Relaxed structures: MgZnO2

The amount of N in MgZnO2 was varied, by putting it in place of one O atom (site 1 of 8) in cells of 48 and 16 atoms. In each cell the atoms and the lattice relaxed.

MgZnO2 (P3m1), relaxed in PBE (Quantum ESPRESSO):
{"group": "P3m1", "cell": {"a": 3.298, "c": 20.835}, "sites": [["Mg", "1a", 0, 0, 0.1242], ["Mg", "1a", 0, 0, 0.3738], ["Mg", "1c", "2/3", "1/3", 0.4982], ["Mg", "1c", "2/3", "1/3", 0.7479], ["O", "1a", 0, 0, 0.2204], ["O", "1a", 0, 0, 0.4696], ["O", "1a", 0, 0, 0.7211], ["O", "1a", 0, 0, 0.9714], ["O", "1c", "2/3", "1/3", 0.0974], ["O", "1c", "2/3", "1/3", 0.3472], ["O", "1c", "2/3", "1/3", 0.5943], ["O", "1c", "2/3", "1/3", 0.8442], ["Zn", "1a", 0, 0, 0.6247], ["Zn", "1a", 0, 0, 0.8746], ["Zn", "1c", "2/3", "1/3", 0.0009], ["Zn", "1c", "2/3", "1/3", 0.2508]]}

N substituting for O (site 1 of 8) in MgZnO2 (P3m1), 4.17% N, spin-polarized, relaxed in PBE (Quantum ESPRESSO):
{"group": "P31m", "cell": {"a": 5.723, "c": 20.773}, "sites": [["Mg", "1a", 0, 0, 0.6272], ["Mg", "1a", 0, 0, 0.8773], ["Mg", "2b", "1/3", "2/3", 0.6263], ["Mg", "2b", "1/3", "2/3", 0.8749], ["Mg", "3c", 0, 0.333, 0.5022], ["Mg", "3c", 0, 0.3333, 0.2525], ["N", "1a", 0, 0, 0.7752], ["O", "1a", 0, 0, 0.0283], ["O", "1a", 0, 0, 0.279], ["O", "1a", 0, 0, 0.5306], ["O", "2b", "1/3", "2/3", 0.0289], ["O", "2b", "1/3", "2/3", 0.279], ["O", "2b", "1/3", "2/3", 0.5301], ["O", "2b", "1/3", "2/3", 0.778], ["O", "3c", 0, 0.3331, 0.1559], ["O", "3c", 0, 0.3332, 0.4057], ["O", "3c", 0, 0.3343, 0.9027], ["O", "3c", 0, 0.3351, 0.6521], ["Zn", "1a", 0, 0, 0.1258], ["Zn", "1a", 0, 0, 0.3757], ["Zn", "2b", "1/3", "2/3", 0.1261], ["Zn", "2b", "1/3", "2/3", 0.3758], ["Zn", "3c", 0, 0.3279, 0.7495], ["Zn", "3c", 0, 0.3343, 0.9996]]}

N substituting for O (site 1 of 8) in MgZnO2 (P3m1), 12.5% N, spin-polarized, relaxed in PBE (Quantum ESPRESSO):
16
Lattice="3.283 0 0 -1.6415 2.8432 0 0 0 21.0433" pbc="T T T"
O 1.641 0.948 1.982
Mg 0 0 2.587
N 0 0 4.698
Zn 1.641 0.948 5.332
O 1.641 0.948 7.363
Mg 0 0 7.905
O 0 0 9.908
Mg 1.641 0.948 10.502
O 1.641 0.948 12.509
Zn 0 0 13.149
O 0 0 15.159
Mg 1.641 0.948 15.725
O 1.641 0.948 17.733
Zn 0 0 18.378
O 0 0 20.388
Zn 1.641 0.948 21.033
